Relaxed structures: LiBa2RuO6

In LiBa2RuO6, one Li atom in 4 was replaced by Mg or Ca. All runs used one cell of 40 atoms, in which the atoms and the lattice relaxed.

LiBa2RuO6 (R-3m), spin-polarized, relaxed in r2SCAN:
{"group": "R-3m", "cell": {"a": 5.706, "c": 28.015}, "sites": [["Ba", "6c", 0, 0, 0.2139], ["Ba", "6c", 0, 0, 0.3737], ["Li", "6c", 0, 0, 0.0953], ["O", "18h", 0.02, 0.51, 0.2052], ["O", "18h", 0.0236, 0.5118, 0.6277], ["Ru", "3a", 0, 0, 0], ["Ru", "3b", 0, 0, 0.5]]}

LiBa2RuO6 (R-3m), spin-polarized, relaxed in PBEsol:
{"group": "R-3m", "cell": {"a": 5.652, "c": 27.781}, "sites": [["Ba", "6c", 0, 0, 0.2141], ["Ba", "6c", 0, 0, 0.3735], ["Li", "6c", 0, 0, 0.095], ["O", "18h", 0.0182, 0.5091, 0.2055], ["O", "18h", 0.0204, 0.5102, 0.6274], ["Ru", "3a", 0, 0, 0], ["Ru", "3b", 0, 0, 0.5]]}

Mg substituting for Li in LiBa2RuO6 (R-3m), 1 in 4, spin-polarized, relaxed in r2SCAN:
40
Lattice="-5.7214 0 0 2.8607 -4.9549 0 0 3.3032 18.7276" pbc="T T T"
Ru 0 0 0.011
O -1.533 -4.188 1.102
O 1.533 -4.188 1.102
Ba -2.861 -1.652 1.143
O 0 -1.533 1.102
Li 0 0 2.679
Ba 0 -3.303 3.344
O -2.861 -3.201 3.599
O -4.203 -0.877 3.599
O -1.519 -0.877 3.599
Ru -2.861 -1.652 4.682
O -1.518 -2.427 5.757
O 1.518 -2.427 5.757
O -2.861 -0.101 5.757
Ba 0 0 5.978
Li 0 -3.303 6.629
O 0 -1.755 8.243
O -4.202 0.877 8.243
O -1.52 0.877 8.243
Ba -2.861 -1.652 8.263
Ru 0 -3.303 9.273
O -1.315 -2.544 10.471
O 1.315 -2.544 10.471
Ba 0 0 10.496
O -2.861 0.133 10.471
Mg -2.861 1.652 11.964
Ba -2.861 -1.652 12.751
O 0 -1.569 12.963
O -4.363 0.784 12.963
O -1.358 0.784 12.963
Ru 0 0 14.093
O -1.347 -0.777 15.14
O 1.347 -0.777 15.14
O 0 1.555 15.14
Ba -2.861 1.652 15.433
Li -2.861 -1.652 16.068
O -2.861 -0.119 17.643
Ba 0 0 17.624
O -4.394 2.537 17.643
O -1.327 2.537 17.643

Mg substituting for Li in LiBa2RuO6 (R-3m), 1 in 4, spin-polarized, relaxed in PBEsol:
40
Lattice="-5.6688 0 0 2.8344 -4.9093 0 0 3.2729 18.585" pbc="T T T"
Ru 0 0 0.014
O -1.505 -4.142 1.103
O 1.505 -4.142 1.103
Ba -2.834 -1.636 1.13
O 0 -1.535 1.103
Li 0 0 2.651
Ba 0 -3.273 3.313
O -2.834 -3.181 3.564
O -4.172 -0.864 3.564
O -1.496 -0.864 3.564
Ru -2.834 -1.636 4.643
O -1.496 -2.409 5.72
O 1.496 -2.409 5.72
O -2.834 -0.091 5.72
Ba 0 0 5.923
Li 0 -3.273 6.578
O 0 -1.724 8.166
Ba -2.834 -1.636 8.191
O -4.176 0.862 8.166
O -1.493 0.862 8.166
Ru 0 -3.273 9.194
O -1.317 -2.512 10.389
O 1.317 -2.512 10.389
Ba 0 0 10.405
O -2.834 0.115 10.389
Mg -2.834 1.636 11.867
Ba -2.834 -1.636 12.651
O 0 -1.555 12.867
O -4.322 0.777 12.867
O -1.346 0.777 12.867
Ru 0 0 13.996
O -1.343 -0.775 15.037
O 1.343 -0.775 15.037
O 0 1.55 15.037
Ba -2.834 1.636 15.337
Li -2.834 -1.636 15.963
O -2.834 -0.103 17.502
Ba 0 0 17.51
O -4.341 2.506 17.502
O -1.328 2.506 17.502

Ca substituting for Li in LiBa2RuO6 (R-3m), 1 in 4, spin-polarized, relaxed in r2SCAN:
40
Lattice="-5.7471 0 0 2.8736 -4.9771 0 0 3.3181 19.1363" pbc="T T T"
Ru 0 0 0.071
O -1.543 -4.209 1.158
O 1.543 -4.209 1.158
Ba -2.874 -1.659 1.197
O 0 -1.536 1.158
Li 0 0 2.736
Ba 0 -3.318 3.394
O -2.874 -3.21 3.646
O -4.217 -0.884 3.646
O -1.53 -0.884 3.646
Ru -2.874 -1.659 4.729
O -1.528 -2.436 5.8
O 1.528 -2.436 5.8
O -2.874 -0.105 5.8
Ba 0 0 6.029
Li 0 -3.318 6.667
O 0 -1.765 8.279
Ba -2.874 -1.659 8.312
O -4.219 0.882 8.279
O -1.528 0.882 8.279
Ru 0 -3.318 9.31
O -1.337 -2.546 10.476
O 1.337 -2.546 10.476
Ba 0 0 10.531
O -2.874 0.116 10.476
Ca -2.874 1.659 12.183
Ba -2.874 -1.659 13.363
O 0 -1.525 13.424
O -4.427 0.762 13.424
O -1.32 0.762 13.424
Ru 0 0 14.567
O -1.364 -0.788 15.606
O 1.364 -0.788 15.606
O 0 1.575 15.606
Ba -2.874 1.659 15.91
Li -2.874 -1.659 16.569
O -2.874 -0.125 18.109
Ba 0 0 18.1
O -4.418 2.551 18.109
O -1.329 2.551 18.109

Ca substituting for Li in LiBa2RuO6 (R-3m), 1 in 4, spin-polarized, relaxed in PBEsol:
40
Lattice="-5.6884 0 0 2.8442 -4.9263 0 0 3.2842 19.0427" pbc="T T T"
Ru 0 0 0.08
O -1.513 -4.158 1.164
O 1.513 -4.158 1.164
Ba -2.844 -1.642 1.19
O 0 -1.538 1.164
Li 0 0 2.715
Ba 0 -3.284 3.372
O -2.844 -3.188 3.616
O -4.183 -0.869 3.616
O -1.505 -0.869 3.616
Ru -2.844 -1.642 4.697
O -1.504 -2.416 5.77
O 1.504 -2.416 5.77
O -2.844 -0.094 5.77
Ba 0 0 5.983
Li 0 -3.284 6.631
O 0 -1.731 8.215
Ba -2.844 -1.642 8.243
O -4.19 0.865 8.215
O -1.499 0.865 8.215
Ru 0 -3.284 9.251
O -1.333 -2.515 10.41
O 1.333 -2.515 10.41
Ba 0 0 10.412
O -2.844 0.103 10.41
Ca -2.844 1.642 12.109
Ba -2.844 -1.642 13.353
O 0 -1.521 13.377
O -4.371 0.76 13.377
O -1.317 0.76 13.377
Ru 0 0 14.512
O -1.359 -0.785 15.55
O 1.359 -0.785 15.55
O 0 1.569 15.55
Ba -2.844 1.642 15.859
Li -2.844 -1.642 16.519
O -2.844 -0.107 18.023
Ba 0 0 18.034
O -4.359 2.517 18.023
O -1.33 2.517 18.023
